Relaxed structures: Sr2Pt2Al3

Films of Sr2Pt2Al3 with (001) faces were cut to different thicknesses. Each has the bulk's composition, and bare surfaces. Indices refer to the conventional cell of the ordered crystal (C2/m). The in-plane lattice was held at the bulk's, and all atoms relaxed.

The (001) surface of Sr2Pt2Al3 (C2/m), 6.5 Å film, relaxed in r2SCAN:
7
Lattice="4.1853 0 0 -2.0927 5.7358 0 0 0 18.6124" pbc="T T F"
Al 0 4.16 6.721
Sr 2.093 1.527 7.641
Pt 2.093 4.666 7.992
Al 0 3.859 9.306
Pt 2.093 3.052 10.62
Sr 0 0.456 10.971
Al 0 3.558 11.891

The (001) surface of Sr2Pt2Al3 (C2/m), 6.5 Å film, relaxed in PBEsol:
7
Lattice="4.1655 0 0 -2.0828 5.6445 0 0 0 18.6124" pbc="T T F"
Al 0 4.071 6.693
Sr 2.083 1.488 7.677
Pt 2.083 4.585 7.985
Al 0 3.798 9.306
Pt 2.083 3.011 10.627
Sr 0 0.464 10.936
Al 0 3.525 11.92

The (001) surface of Sr2Pt2Al3 (C2/m), 12.9 Å film, relaxed in r2SCAN:
14
Lattice="4.1853 0 0 -2.0927 5.7358 0 0 0 25.0749" pbc="T T F"
Al 0 4.07 6.81
Sr 2.093 1.482 7.398
Pt 2.093 4.572 8.05
Al 0 3.823 9.429
Sr 0 0.623 10.712
Pt 2.093 3.201 10.688
Al 0 3.727 12.124
Al 2.093 2.115 12.95
Pt 0 2.642 14.387
Sr 2.093 5.219 14.363
Al 2.093 2.02 15.646
Pt 0 1.271 17.025
Sr 0 4.36 17.677
Al 2.093 1.773 18.265

The (001) surface of Sr2Pt2Al3 (C2/m), 12.9 Å film, relaxed in PBEsol:
14
Lattice="4.1655 0 0 -2.0828 5.6445 0 0 0 25.0749" pbc="T T F"
Al 0 3.991 6.788
Sr 2.083 1.452 7.468
Pt 2.083 4.505 8.056
Al 0 3.788 9.424
Sr 0 0.628 10.719
Pt 2.083 3.154 10.692
Al 0 3.716 12.133
Al 2.083 2.033 12.942
Pt 0 2.596 14.383
Sr 2.083 5.122 14.355
Al 2.083 1.961 15.651
Pt 0 1.244 17.019
Sr 0 4.297 17.607
Al 2.083 1.758 18.287

The (001) surface of Sr2Pt2Al3 (C2/m), 19.4 Å film, relaxed in r2SCAN:
21
Lattice="4.1853 0 0 -2.0927 5.7358 0 0 0 31.5373" pbc="T T F"
Al 0 4.09 6.814
Sr 2.093 1.5 7.412
Pt 2.093 4.586 8.044
Al 0 3.817 9.434
Sr 0 0.616 10.703
Pt 2.093 3.181 10.698
Al 0 3.695 12.135
Al 2.093 2.106 12.992
Sr 2.093 5.242 14.242
Pt 0 2.63 14.431
Al 2.093 1.983 15.769
Pt 0 1.336 17.107
Sr 0 4.46 17.295
Al 2.093 1.859 18.546
Al 0 0.271 19.402
Pt 2.093 0.785 20.839
Sr 0 3.35 20.835
Al 0 0.149 22.104
Pt 0 5.116 23.494
Sr 2.093 2.466 24.125
Al 2.093 5.612 24.724

The (001) surface of Sr2Pt2Al3 (C2/m), 19.4 Å film, relaxed in PBEsol:
21
Lattice="4.1655 0 0 -2.0828 5.6445 0 0 0 31.5373" pbc="T T F"
Al 0 3.999 6.794
Sr 2.083 1.456 7.486
Pt 2.083 4.506 8.052
Al 0 3.776 9.433
Sr 0 0.616 10.721
Pt 2.083 3.133 10.705
Al 0 3.679 12.147
Al 2.083 2.034 12.985
Sr 2.083 5.146 14.254
Pt 0 2.583 14.429
Al 2.083 1.951 15.769
Pt 0 1.319 17.109
Sr 0 4.401 17.283
Al 2.083 1.869 18.552
Al 0 0.224 19.39
Pt 2.083 0.77 20.833
Sr 0 3.286 20.816
Al 0 0.127 22.104
Pt 0 5.041 23.485
Sr 2.083 2.447 24.052
Al 2.083 5.548 24.743
